Relaxed structures: MnPd2In

Biaxial strain was applied to MnPd2In in the (001) plane. Positive strain is tensile. The atoms and the rest of the lattice relaxed, so that the only stress is the imposed one.

MnPd2In (Fm-3m), spin-polarized, relaxed in SOGGA (VASP):
{"group": "Fm-3m", "cell": {"a": 6.285}, "sites": [["In", "4b", 0, 0, 0.5], ["Mn", "4a", 0, 0, 0], ["Pd", "8c", 0.25, 0.25, 0.25]]}

MnPd2In (Fm-3m), spin-polarized, relaxed in HSE06 (our DFT code):
{"group": "Fm-3m", "cell": {"a": 6.419}, "sites": [["In", "4b", 0, 0, 0.5], ["Mn", "4a", 0, 0, 0], ["Pd", "8c", 0.25, 0.25, 0.25]]}

MnPd2In (Fm-3m), -1.5% biaxial strain in the (001) plane, spin-polarized, relaxed in r2SCAN (our DFT code):
{"group": "I4/mmm", "cell": {"a": 4.441, "c": 6.552}, "sites": [["In", "2b", 0, 0, 0.5], ["Mn", "2a", 0, 0, 0], ["Pd", "4d", 0, 0.5, 0.25]]}

MnPd2In (Fm-3m), -1.5% biaxial strain in the (001) plane, spin-polarized, relaxed in PBEsol (our DFT code):
{"group": "I4/mmm", "cell": {"a": 4.392, "c": 6.496}, "sites": [["In", "2b", 0, 0, 0.5], ["Mn", "2a", 0, 0, 0], ["Pd", "4d", 0, 0.5, 0.25]]}

MnPd2In (Fm-3m), -1.5% biaxial strain in the (001) plane, spin-polarized, relaxed in LDA (VASP):
{"group": "I4/mmm", "cell": {"a": 4.344, "c": 6.429}, "sites": [["In", "2b", 0, 0, 0.5], ["Mn", "2a", 0, 0, 0], ["Pd", "4d", 0, 0.5, 0.25]]}

MnPd2In (Fm-3m), -1.5% biaxial strain in the (001) plane, spin-polarized, relaxed in HSE06 (our DFT code):
{"group": "I4/mmm", "cell": {"a": 4.47, "c": 6.586}, "sites": [["In", "2b", 0, 0, 0.5], ["Mn", "2a", 0, 0, 0], ["Pd", "4d", 0, 0.5, 0.25]]}

MnPd2In (Fm-3m), -0.75% biaxial strain in the (001) plane, spin-polarized, relaxed in r2SCAN (our DFT code):
{"group": "I4/mmm", "cell": {"a": 4.475, "c": 6.467}, "sites": [["In", "2b", 0, 0, 0.5], ["Mn", "2a", 0, 0, 0], ["Pd", "4d", 0, 0.5, 0.25]]}

MnPd2In (Fm-3m), -0.75% biaxial strain in the (001) plane, spin-polarized, relaxed in PBEsol (our DFT code):
{"group": "I4/mmm", "cell": {"a": 4.426, "c": 6.397}, "sites": [["In", "2b", 0, 0, 0.5], ["Mn", "2a", 0, 0, 0], ["Pd", "4d", 0, 0.5, 0.25]]}

MnPd2In (Fm-3m), -0.75% biaxial strain in the (001) plane, spin-polarized, relaxed in LDA (VASP):
{"group": "I4/mmm", "cell": {"a": 4.377, "c": 6.324}, "sites": [["In", "2b", 0, 0, 0.5], ["Mn", "2a", 0, 0, 0], ["Pd", "4d", 0, 0.5, 0.25]]}

MnPd2In (Fm-3m), -0.75% biaxial strain in the (001) plane, spin-polarized, relaxed in HSE06 (our DFT code):
{"group": "I4/mmm", "cell": {"a": 4.504, "c": 6.509}, "sites": [["In", "2b", 0, 0, 0.5], ["Mn", "2a", 0, 0, 0], ["Pd", "4d", 0, 0.5, 0.25]]}

MnPd2In (Fm-3m), +0.75% biaxial strain in the (001) plane, spin-polarized, relaxed in r2SCAN (our DFT code):
{"group": "I4/mmm", "cell": {"a": 4.542, "c": 6.294}, "sites": [["In", "2b", 0, 0, 0.5], ["Mn", "2a", 0, 0, 0], ["Pd", "4d", 0, 0.5, 0.25]]}

MnPd2In (Fm-3m), +0.75% biaxial strain in the (001) plane, spin-polarized, relaxed in PBEsol (our DFT code):
{"group": "I4/mmm", "cell": {"a": 4.492, "c": 6.22}, "sites": [["In", "2b", 0, 0, 0.5], ["Mn", "2a", 0, 0, 0], ["Pd", "4d", 0, 0.5, 0.25]]}

MnPd2In (Fm-3m), +0.75% biaxial strain in the (001) plane, spin-polarized, relaxed in LDA (VASP):
{"group": "I4/mmm", "cell": {"a": 4.443, "c": 6.151}, "sites": [["In", "2b", 0, 0, 0.5], ["Mn", "2a", 0, 0, 0], ["Pd", "4d", 0, 0.5, 0.25]]}

MnPd2In (Fm-3m), +0.75% biaxial strain in the (001) plane, spin-polarized, relaxed in HSE06 (our DFT code):
{"group": "I4/mmm", "cell": {"a": 4.573, "c": 6.334}, "sites": [["In", "2b", 0, 0, 0.5], ["Mn", "2a", 0, 0, 0], ["Pd", "4d", 0, 0.5, 0.25]]}

MnPd2In (Fm-3m), +1.5% biaxial strain in the (001) plane, spin-polarized, relaxed in r2SCAN (our DFT code):
{"group": "I4/mmm", "cell": {"a": 4.576, "c": 6.211}, "sites": [["In", "2b", 0, 0, 0.5], ["Mn", "2a", 0, 0, 0], ["Pd", "4d", 0, 0.5, 0.25]]}

MnPd2In (Fm-3m), +1.5% biaxial strain in the (001) plane, spin-polarized, relaxed in PBEsol (our DFT code):
{"group": "I4/mmm", "cell": {"a": 4.526, "c": 6.133}, "sites": [["In", "2b", 0, 0, 0.5], ["Mn", "2a", 0, 0, 0], ["Pd", "4d", 0, 0.5, 0.25]]}

MnPd2In (Fm-3m), +1.5% biaxial strain in the (001) plane, spin-polarized, relaxed in LDA (VASP):
{"group": "I4/mmm", "cell": {"a": 4.476, "c": 6.064}, "sites": [["In", "2b", 0, 0, 0.5], ["Mn", "2a", 0, 0, 0], ["Pd", "4d", 0, 0.5, 0.25]]}

MnPd2In (Fm-3m), +1.5% biaxial strain in the (001) plane, spin-polarized, relaxed in SOGGA (VASP):
{"group": "I4/mmm", "cell": {"a": 4.511, "c": 6.113}, "sites": [["In", "2b", 0, 0, 0.5], ["Mn", "2a", 0, 0, 0], ["Pd", "4d", 0, 0.5, 0.25]]}

MnPd2In (Fm-3m), +1.5% biaxial strain in the (001) plane, spin-polarized, relaxed in HSE06 (our DFT code):
{"group": "I4/mmm", "cell": {"a": 4.607, "c": 6.259}, "sites": [["In", "2b", 0, 0, 0.5], ["Mn", "2a", 0, 0, 0], ["Pd", "4d", 0, 0.5, 0.25]]}

MnPd2In (Fm-3m), +1.5% biaxial strain in the (001) plane, other dimensions held, spin-polarized, relaxed in r2SCAN (our DFT code):
{"group": "I4/mmm", "cell": {"a": 4.576, "c": 6.376}, "sites": [["In", "2b", 0, 0, 0.5], ["Mn", "2a", 0, 0, 0], ["Pd", "4d", 0, 0.5, 0.25]]}

MnPd2In (Fm-3m), +1.5% biaxial strain in the (001) plane, other dimensions held, spin-polarized, relaxed in PBEsol (our DFT code):
{"group": "I4/mmm", "cell": {"a": 4.526, "c": 6.306}, "sites": [["In", "2b", 0, 0, 0.5], ["Mn", "2a", 0, 0, 0], ["Pd", "4d", 0, 0.5, 0.25]]}

MnPd2In (Fm-3m), +1.5% biaxial strain in the (001) plane, other dimensions held, spin-polarized, relaxed in LDA (VASP):
{"group": "I4/mmm", "cell": {"a": 4.476, "c": 6.237}, "sites": [["In", "2b", 0, 0, 0.5], ["Mn", "2a", 0, 0, 0], ["Pd", "4d", 0, 0.5, 0.25]]}

MnPd2In (Fm-3m), +1.5% biaxial strain in the (001) plane, other dimensions held, spin-polarized, relaxed in HSE06 (our DFT code):
{"group": "I4/mmm", "cell": {"a": 4.607, "c": 6.418}, "sites": [["In", "2b", 0, 0, 0.5], ["Mn", "2a", 0, 0, 0], ["Pd", "4d", 0, 0.5, 0.25]]}
